Fe4Co5Ni (P4/mmm)

The starting structure is that of Ti4Co5Ni (P4/mmm), with Ti replaced by Fe.

Method
We optimised the atoms and lattice with plane-wave r2SCAN in VASP, keeping the symmetry. For comparison we relaxed it with PBEsol (VASP) and the machine-learned potential PET-OMat-S.

Computing times, on virtual CPUs of a shared Intel Xeon server
Method | k-points | One run
r2SCAN (VASP) | 11×11×2 | not given
r2SCAN (GPAW) | 11×11×2 | 14 min on 8 CPUs
PBEsol (VASP) | 11×11×2 | not given
revTPSS (VASP) | 11×11×2 | not given
PET-OMat-S | n/a | under 1 s on 1 CPU
One run is the wall time to compute the 10-atom cell from scratch, at fixed geometry with those k-points, plus any analysis of its bands, orbitals and charges, which differs between methods.

r2SCAN tends to overstate a metal's moments. The density of states is a broadened average over interpolated bands, and can be 20% or more from the value at the Fermi level itself. Bulk Fe4Co5Ni was computed with parallel spins. At its relaxed geometry under PBEsol, one antiparallel start ends about 395 meV per magnetic atom higher, and no other order was tried.

Properties
Property | r2SCAN | PBEsol | PET-OMat-S
Formation energy (eV/atom) | −0.161 | 0.008 | −0.022
Spin moment per atom (μB) | 2.12 | 1.97 | n/a
Volume per atom (Å³) | 11.25 | 10.84 | 11.35
Bulk modulus (GPa) | n/a | n/a | 178
Density of states at E_F (states/eV per atom) | 0.51 | 0.88 | n/a

It has no band gap in r2SCAN, and the states at the Fermi level are mainly Co d, Ni d and Fe d. Local-orbital LDA in the program CP2K has no result, as it didn't converge within the allowed steps.

Experiment
A sample of this composition has been made, with a cell that fits Im-3m (Pikula et al., 2007).

Stability
At 0 K, PET-OMat-S finds it unstable, with imaginary vibration in a supercell of 40 atoms (down to 67i cm⁻¹).

Structure
data_Fe4Co5Ni
_symmetry_space_group_name_H-M 'P4/mmm'
_symmetry_Int_Tables_number 123
_cell_length_a 2.829
_cell_length_b 2.829
_cell_length_c 14.057
_cell_angle_alpha 90
_cell_angle_beta 90
_cell_angle_gamma 90
loop_
_atom_site_label
_atom_site_fract_x
_atom_site_fract_y
_atom_site_fract_z
Fe1 0.5 0.5 0.1962
Fe2 0.5 0.5 0.3987
Co1 0 0 0.1001
Co2 0 0 0.2993
Co3 0 0 0.5
Ni1 0.5 0.5 0